Relaxed structures: InAl3P3Sb

In InAl3P3Sb, one In atom in 4 was replaced by Ge, Sn or Pb. All runs used one cell of 32 atoms, in which the atoms and the lattice relaxed.

Ge substituting for In in InAl3P3Sb (Pmm2), 1 in 4, relaxed in r2SCAN (VASP):
{"group": "Fmm2", "cell": {"a": 8.154, "b": 16.161, "c": 22.832}, "sites": [["Al", "4a", 0, 0, 0.011], ["Al", "4a", 0, 0, 0.5111], ["Al", "8c", 0, 0.2497, 0.5123], ["Al", "16e", 0.2486, 0.1245, 0.8675], ["Al", "16e", 0.2498, 0.1233, 0.6252], ["Ge", "4a", 0, 0, 0.7475], ["In", "4a", 0, 0, 0.2457], ["In", "8c", 0, 0.2481, 0.7465], ["P", "8b", 0.25, 0.25, 0.0695], ["P", "8b", 0.25, 0.25, 0.3124], ["P", "8c", 0, 0.118, 0.6824], ["P", "8c", 0, 0.1261, 0.1795], ["P", "8d", 0.2434, 0, 0.809], ["P", "8d", 0.2498, 0, 0.0672], ["Sb", "8c", 0, 0.1246, 0.4387], ["Sb", "8c", 0, 0.1255, 0.9395]]}

Ge substituting for In in InAl3P3Sb (Pmm2), 1 in 4, relaxed in PBEsol (VASP):
{"group": "Fmm2", "cell": {"a": 8.16, "b": 16.112, "c": 22.708}, "sites": [["Al", "4a", 0, 0, 0.0114], ["Al", "4a", 0, 0, 0.5114], ["Al", "8c", 0, 0.2496, 0.513], ["Al", "16e", 0.248, 0.1245, 0.8672], ["Al", "16e", 0.2499, 0.1229, 0.6254], ["Ge", "4a", 0, 0, 0.7479], ["In", "4a", 0, 0, 0.2458], ["In", "8c", 0, 0.248, 0.7465], ["P", "8b", 0.25, 0.25, 0.07], ["P", "8b", 0.25, 0.25, 0.3119], ["P", "8c", 0, 0.1171, 0.6829], ["P", "8c", 0, 0.1262, 0.1796], ["P", "8d", 0.2421, 0, 0.808], ["P", "8d", 0.2498, 0, 0.067], ["Sb", "8c", 0, 0.1245, 0.4383], ["Sb", "8c", 0, 0.1257, 0.9395]]}

Sn substituting for In in InAl3P3Sb (Pmm2), 1 in 4, relaxed in r2SCAN (VASP):
{"group": "Fmm2", "cell": {"a": 8.191, "b": 16.209, "c": 22.954}, "sites": [["Al", "4a", 0, 0, 0.4884], ["Al", "4a", 0, 0, 0.9889], ["Al", "8c", 0, 0.2497, 0.9876], ["Al", "16e", 0.249, 0.1243, 0.8763], ["Al", "16e", 0.249, 0.126, 0.6311], ["In", "4a", 0, 0, 0.7556], ["In", "8c", 0, 0.2499, 0.2534], ["P", "8b", 0.25, 0.25, 0.1877], ["P", "8b", 0.25, 0.25, 0.4317], ["P", "8c", 0, 0.1239, 0.321], ["P", "8c", 0, 0.1258, 0.8212], ["P", "8d", 0.2425, 0, 0.687], ["P", "8d", 0.2496, 0, 0.933], ["Sb", "8c", 0, 0.1252, 0.0606], ["Sb", "8c", 0, 0.1253, 0.5599], ["Sn", "4a", 0, 0, 0.2511]]}

Sn substituting for In in InAl3P3Sb (Pmm2), 1 in 4, relaxed in PBEsol (VASP):
{"group": "Fmm2", "cell": {"a": 8.192, "b": 16.181, "c": 22.847}, "sites": [["Al", "4a", 0, 0, 0.0114], ["Al", "4a", 0, 0, 0.5119], ["Al", "8c", 0, 0.2498, 0.0127], ["Al", "16e", 0.2488, 0.1241, 0.1239], ["Al", "16e", 0.2493, 0.126, 0.3687], ["In", "4a", 0, 0, 0.2442], ["In", "8c", 0, 0.2498, 0.7466], ["P", "8b", 0.25, 0.25, 0.0685], ["P", "8b", 0.25, 0.25, 0.3119], ["P", "8c", 0, 0.1239, 0.6792], ["P", "8c", 0, 0.126, 0.1789], ["P", "8d", 0.2429, 0, 0.3126], ["P", "8d", 0.2496, 0, 0.067], ["Sb", "8c", 0, 0.1253, 0.4399], ["Sb", "8c", 0, 0.1253, 0.9394], ["Sn", "4a", 0, 0, 0.7489]]}

Pb substituting for In in InAl3P3Sb (Pmm2), 1 in 4, relaxed in r2SCAN (VASP):
{"group": "Fmm2", "cell": {"a": 8.166, "b": 16.292, "c": 23.171}, "sites": [["Al", "4a", 0, 0, 0.0105], ["Al", "4a", 0, 0, 0.5113], ["Al", "8c", 0, 0.2494, 0.0114], ["Al", "16e", 0.2467, 0.1261, 0.3698], ["Al", "16e", 0.2493, 0.1256, 0.1231], ["In", "4a", 0, 0, 0.2441], ["In", "8c", 0, 0.2492, 0.2459], ["P", "8b", 0.25, 0.25, 0.0671], ["P", "8b", 0.25, 0.25, 0.3127], ["P", "8c", 0, 0.1252, 0.1787], ["P", "8c", 0, 0.1301, 0.6761], ["P", "8d", 0.2317, 0, 0.317], ["P", "8d", 0.2495, 0, 0.0674], ["Pb", "4a", 0, 0, 0.7486], ["Sb", "8c", 0, 0.125, 0.9393], ["Sb", "8c", 0, 0.1262, 0.4413]]}

Pb substituting for In in InAl3P3Sb (Pmm2), 1 in 4, relaxed in PBEsol (VASP):
{"group": "Fmm2", "cell": {"a": 8.158, "b": 16.267, "c": 23.067}, "sites": [["Al", "4a", 0, 0, 0.0105], ["Al", "4a", 0, 0, 0.5114], ["Al", "8c", 0, 0.2494, 0.0118], ["Al", "16e", 0.2467, 0.1263, 0.3695], ["Al", "16e", 0.2492, 0.1254, 0.1233], ["In", "4a", 0, 0, 0.2438], ["In", "8c", 0, 0.2493, 0.2459], ["P", "8b", 0.25, 0.25, 0.0674], ["P", "8b", 0.25, 0.25, 0.3122], ["P", "8c", 0, 0.1253, 0.1788], ["P", "8c", 0, 0.1296, 0.6766], ["P", "8d", 0.2317, 0, 0.3165], ["P", "8d", 0.2494, 0, 0.0675], ["Pb", "4a", 0, 0, 0.7488], ["Sb", "8c", 0, 0.1252, 0.9392], ["Sb", "8c", 0, 0.1262, 0.4413]]}
